Relaxed structures: PbZnS2

Films of PbZnS2 with (11-20) faces were cut to different thicknesses. Each has the bulk's composition, and bare surfaces. Indices refer to the conventional cell of the ordered crystal (R3m). The in-plane lattice was held at the bulk's, and all atoms relaxed.

PbZnS2 (R3m), relaxed in r2SCAN (VASP):
{"group": "R3m", "cell": {"a": 3.894, "c": 22.051}, "sites": [["Pb", "3a", 0, 0, 0.8919], ["S", "3a", 0, 0, 0.1555], ["S", "3a", 0, 0, 0.3475], ["Zn", "3a", 0, 0, 0.0475]]}

PbZnS2 (R3m), relaxed in PBEsol (Quantum ESPRESSO):
{"group": "R3m", "cell": {"a": 3.856, "c": 21.689}, "sites": [["Pb", "3a", 0, 0, 0.8935], ["S", "3a", 0, 0, 0.1555], ["S", "3a", 0, 0, 0.3455], ["Zn", "3a", 0, 0, 0.0477]]}

The (11-20) surface of PbZnS2 (R3m), 3.9 Å film, relaxed in r2SCAN (VASP):
8
Lattice="7.6855 0.0082 0 -1.9793 6.4467 0 0 0 14.9479" pbc="T T F"
Pb 4.364 2.731 6.393
S 2.288 4.424 6.582
S 6.145 4.962 6.84
Zn 0.252 3.647 7.207
Zn 1.242 0.424 7.741
S 7.134 1.739 8.108
S 3.278 1.2 8.366
Pb 3.375 5.954 8.555

The (11-20) surface of PbZnS2 (R3m), 3.9 Å film, relaxed in PBEsol (Quantum ESPRESSO):
8
Lattice="7.5645 -0.0068 0 -1.9606 6.3859 0 0 0 14.9479" pbc="T T F"
Pb 4.344 2.627 6.437
S 2.261 4.351 6.552
S 5.982 4.943 6.842
Zn 0.226 3.659 7.201
Zn 1.206 0.466 7.747
S 6.962 1.75 8.106
S 3.242 1.158 8.396
Pb 3.364 5.82 8.511

The (11-20) surface of PbZnS2 (R3m), 5.8 Å film, relaxed in r2SCAN (VASP):
12
Lattice="7.6855 0.0082 0 -1.9793 6.4467 0 0 0 16.8959" pbc="T T F"
Pb 4.372 2.786 6.34
S 2.287 4.407 6.319
S -1.518 5.013 6.596
Zn 0.267 3.685 6.988
Zn 0.996 0.002 8.448
S 3.253 1.214 8.448
S -0.299 1.984 8.448
Pb 3.307 5.838 8.448
Zn 0.267 3.685 9.908
S -1.518 5.013 10.299
Pb 4.372 2.786 10.556
S 2.287 4.407 10.577

The (11-20) surface of PbZnS2 (R3m), 5.8 Å film, relaxed in PBEsol (Quantum ESPRESSO):
12
Lattice="7.5645 -0.0068 0 -1.9606 6.3859 0 0 0 16.8959" pbc="T T F"
S 2.258 4.359 6.323
Pb 4.329 2.727 6.391
S -1.529 4.986 6.606
Zn 0.253 3.665 7.012
Zn 0.992 0.014 8.448
S 3.175 1.168 8.448
S -0.358 1.966 8.448
Pb 3.276 5.753 8.448
Zn 0.253 3.665 9.884
S -1.529 4.986 10.289
Pb 4.329 2.727 10.505
S 2.258 4.359 10.573

The (11-20) surface of PbZnS2 (R3m), 7.8 Å film, relaxed in r2SCAN (VASP):
16
Lattice="7.6855 0.0082 0 -1.9793 6.4467 0 0 0 18.8438" pbc="T T F"
Pb 4.397 2.807 6.298
S 2.291 4.418 6.303
S 6.138 5.02 6.699
Zn 0.298 3.743 7.112
S 3.223 1.139 8.314
Zn 1.038 0.099 8.414
S -0.312 2.03 8.449
Pb 3.321 5.818 8.398
Pb 4.31 2.594 10.446
Zn 0.048 3.322 10.43
S -1.302 5.253 10.395
S 2.234 4.362 10.53
Zn 1.287 0.519 11.732
S 7.127 1.796 12.145
S 3.281 1.194 12.541
Pb 3.407 6.031 12.546

The (11-20) surface of PbZnS2 (R3m), 7.8 Å film, relaxed in PBEsol (Quantum ESPRESSO):
16
Lattice="7.5645 -0.0068 0 -1.9606 6.3859 0 0 0 18.8438" pbc="T T F"
S 2.276 4.37 6.294
Pb 4.366 2.738 6.379
S 6.015 4.977 6.734
Zn 0.303 3.723 7.119
S 3.155 1.114 8.355
S -0.375 2.014 8.425
Pb 3.285 5.743 8.395
Zn 0.998 0.103 8.457
Pb 4.265 2.551 10.449
Zn 0.018 3.296 10.387
S -1.356 5.206 10.418
S 2.175 4.307 10.489
Zn 1.283 0.53 11.725
S 6.995 1.784 12.11
Pb 3.386 5.931 12.465
S 3.257 1.177 12.55
